Relaxed structures: Cu3P

In Cu3P, one P atom in 6 was replaced by As or Sn. All runs used one cell of 24 atoms, in which the atoms and the lattice relaxed.

Cu3P (P63cm), relaxed in r2SCAN:
{"group": "P6_3cm", "cell": {"a": 6.909, "c": 7.131}, "sites": [["Cu", "2a", 0, 0, 0.0001], ["Cu", "4b", "1/3", "2/3", 0.1379], ["Cu", "6c", 0, 0.2725, 0.2499], ["Cu", "6c", 0, 0.3828, 0.9011], ["P", "6c", 0, 0.3311, 0.5762]]}

Cu3P (P63cm), relaxed in HSE06:
{"group": "P6_3cm", "cell": {"a": 6.999, "c": 7.174}, "sites": [["Cu", "2a", 0, 0, 0.0062], ["Cu", "4b", "1/3", "2/3", 0.1297], ["Cu", "6c", 0, 0.2747, 0.2513], ["Cu", "6c", 0, 0.3816, 0.902], ["P", "6c", 0, 0.3306, 0.5774]]}

Cu3P (P63cm), relaxed in HISS:
{"group": "P6_3cm", "cell": {"a": 6.988, "c": 7.154}, "sites": [["Cu", "2a", 0, 0, 0.0087], ["Cu", "4b", "1/3", "2/3", 0.1265], ["Cu", "6c", 0, 0.2754, 0.2518], ["Cu", "6c", 0, 0.381, 0.9025], ["P", "6c", 0, 0.3305, 0.5777]]}

As substituting for P in Cu3P (P63cm), 1 in 6, relaxed in r2SCAN:
24
Lattice="6.9466 0 -0.0056 -3.4733 6.0071 0.0028 -0.0058 0 7.1766" pbc="T T T"
Cu 6.932 0 -0.006
P 4.666 0 0.523
P 1.16 1.993 0.558
P -2.313 4.014 0.561
Cu 3.477 1.993 0.97
Cu 0.003 4.014 0.973
Cu 1.858 0 1.752
Cu -0.929 1.678 1.772
Cu 2.544 4.329 1.769
Cu 4.379 0 2.813
Cu 1.318 2.304 2.89
Cu 4.791 3.703 2.887
Cu 6.895 0 3.556
As 2.344 0 4.122
P -1.148 1.984 4.123
P 2.326 4.024 4.12
Cu 3.512 2.083 4.638
Cu 0.039 3.924 4.641
Cu 5.039 0 5.361
Cu 0.9 1.629 5.417
Cu 4.373 4.378 5.414
Cu 5.56 2.292 6.447
Cu 2.087 3.715 6.45
Cu 2.643 0 6.532

As substituting for P in Cu3P (P63cm), 1 in 6, relaxed in PBEsol:
24
Lattice="6.8886 0 0.0017 -3.4443 5.9535 -0.0009 0.0018 0 7.1504" pbc="T T T"
P 4.632 0 0.515
P 1.144 1.977 0.548
P -2.3 3.976 0.547
Cu 3.444 1.972 1.012
Cu -0.001 3.982 1.011
Cu 1.84 0 1.729
Cu -0.932 1.66 1.75
Cu 2.513 4.294 1.751
Cu 4.342 0 2.806
Cu 1.275 2.296 2.884
Cu 4.719 3.658 2.885
Cu 6.844 0 3.518
As 2.329 0 4.091
P -1.133 1.97 4.101
P 2.311 3.983 4.102
Cu 3.482 2.055 4.691
Cu 0.038 3.898 4.69
Cu 5.015 0 5.328
Cu 0.918 1.614 5.378
Cu 4.362 4.34 5.379
Cu 5.55 2.271 6.439
Cu 2.105 3.683 6.438
Cu 2.639 0 6.5
Cu 6.882 0 7.12

As substituting for P in Cu3P (P63cm), 1 in 6, relaxed in HSE06:
24
Lattice="7.0427 0 -0.0126 -3.5214 6.0909 0.0063 -0.013 0 7.2069" pbc="T T T"
Cu 7.022 0 0.02
P 4.725 0 0.534
P 1.169 2.018 0.562
P -2.353 4.073 0.568
Cu 3.522 2.025 0.928
Cu 0 4.065 0.934
Cu 1.889 0 1.771
Cu -0.939 1.695 1.802
Cu 2.583 4.396 1.796
Cu 4.423 0 2.841
Cu 1.379 2.317 2.896
Cu -2.142 3.774 2.903
Cu 6.98 0 3.636
As 2.349 0 4.157
P -1.167 2.007 4.161
P 2.354 4.084 4.155
Cu 3.559 2.103 4.536
Cu 0.037 3.987 4.543
Cu 5.052 0 5.394
Cu 0.917 1.688 5.442
Cu 4.438 4.403 5.435
Cu 5.637 2.307 6.488
Cu 2.116 3.784 6.495
Cu 2.649 0 6.568

As substituting for P in Cu3P (P63cm), 1 in 6, relaxed in HISS:
24
Lattice="7.033 0 -0.0143 -3.5165 6.0794 0.0071 -0.0148 0 7.1861" pbc="T T T"
Cu 7.012 0 0.035
P 4.718 0 0.535
P 1.166 2.013 0.561
P -2.35 4.066 0.569
Cu 3.516 2.022 0.906
Cu -0.001 4.057 0.913
Cu 1.89 0 1.769
Cu -0.938 1.693 1.802
Cu 2.579 4.386 1.795
Cu 4.417 0 2.839
Cu 1.382 2.306 2.889
Cu -2.134 3.773 2.896
Cu 6.969 0 3.643
As 2.34 0 4.147
P 2.351 4.076 4.145
P -1.166 2.003 4.152
Cu 3.555 2.098 4.493
Cu 0.038 3.982 4.5
Cu 5.037 0 5.382
Cu 0.913 1.69 5.429
Cu 4.43 4.389 5.422
Cu 2.638 0 6.55
Cu 5.629 2.299 6.472
Cu 2.112 3.78 6.479

Sn substituting for P in Cu3P (P63cm), 1 in 6, relaxed in r2SCAN:
24
Lattice="7.1818 0 -0.0165 -3.5909 6.0252 0.0083 -0.0171 0 7.1775" pbc="T T T"
P 4.737 0 0.451
P 1.224 2.044 0.543
P -2.367 3.981 0.552
Cu 3.551 1.944 1.109
Cu -0.04 4.081 1.117
Cu 1.464 0 1.757
Cu -0.722 1.66 1.832
Cu 2.869 4.365 1.824
Cu 4.728 0 2.734
Cu 1.67 2.244 2.872
Cu -1.92 3.782 2.88
Cu 7.089 0 3.732
Sn 2.471 0 4.148
P -1.095 2.017 4.192
Cu 3.846 2.145 4.232
Cu 0.255 3.88 4.24
P 2.496 4.008 4.184
Cu 4.929 0 5.266
Cu 0.839 1.733 5.478
Cu 4.43 4.292 5.47
Cu 5.466 2.109 6.504
Cu 1.875 3.916 6.512
Cu 2.479 0 6.719
Cu 6.972 0 7.04

Sn substituting for P in Cu3P (P63cm), 1 in 6, relaxed in PBEsol:
24
Lattice="6.9476 0 -0.0028 -3.4738 5.9816 0.0014 -0.0028 0 7.2112" pbc="T T T"
P 4.674 0 0.451
P 1.14 2.02 0.56
P 4.614 3.962 0.558
Cu 3.459 1.942 1.041
Cu -0.015 4.039 1.043
Cu 1.735 0 1.667
Cu -0.9 1.731 1.755
Cu 2.574 4.251 1.754
Cu 4.514 0 2.701
Cu 1.334 2.258 2.953
Cu -2.14 3.723 2.954
Cu 6.861 0 3.547
Sn 2.425 0 4.071
P -1.142 1.979 4.138
P 2.332 4.002 4.136
Cu 3.546 2.158 4.809
Cu 0.072 3.824 4.811
Cu 4.94 0 5.28
Cu 0.918 1.617 5.464
Cu 4.392 4.365 5.462
Cu 5.562 2.238 6.5
Cu 2.088 3.744 6.501
Cu 2.623 0 6.607
Cu 6.888 0 7.134

Sn substituting for P in Cu3P (P63cm), 1 in 6, relaxed in HSE06:
24
Lattice="7.1328 0 -0.0181 -3.5664 6.1158 0.0091 -0.0184 0 7.2723" pbc="T T T"
P 4.786 0 0.483
P 1.18 2.061 0.569
P 4.747 4.055 0.56
Cu 3.539 1.999 1.019
Cu -0.027 4.117 1.028
Cu 1.698 0 1.746
Cu -0.862 1.716 1.819
Cu 2.705 4.4 1.81
Cu 4.605 0 2.783
Cu 1.516 2.272 2.943
Cu -2.05 3.844 2.952
Cu 7.02 0 3.717
Sn 2.423 0 4.194
P -1.142 2.021 4.211
P 2.424 4.094 4.202
Cu 3.71 2.189 4.47
Cu 0.144 3.927 4.479
Cu 4.944 0 5.361
Cu 0.896 1.737 5.535
Cu 4.462 4.379 5.526
Cu 5.593 2.223 6.567
Cu 2.027 3.893 6.576
Cu 2.604 0 6.743
Cu 7.035 0 7.195

Sn substituting for P in Cu3P (P63cm), 1 in 6, relaxed in HISS:
24
Lattice="7.1223 0 -0.0246 -3.5611 6.0981 0.0123 -0.0249 0 7.2564" pbc="T T T"
P 4.782 0 0.484
P 1.177 2.054 0.57
P 4.738 4.044 0.558
Cu 3.532 1.996 0.991
Cu -0.029 4.102 1.004
Cu 1.707 0 1.745
Cu -0.863 1.711 1.823
Cu 2.698 4.387 1.811
Cu 4.592 0 2.781
Cu 1.516 2.256 2.937
Cu -2.045 3.842 2.949
Cu 7.008 0 3.722
Sn 2.411 0 4.19
P -1.146 2.017 4.203
P 2.415 4.082 4.191
Cu 3.705 2.181 4.425
Cu 0.144 3.917 4.438
Cu 4.921 0 5.351
Cu 0.886 1.735 5.526
Cu 4.447 4.363 5.513
Cu 5.579 2.215 6.549
Cu 2.018 3.883 6.561
Cu 2.591 0 6.727
Cu 7.021 0 7.191
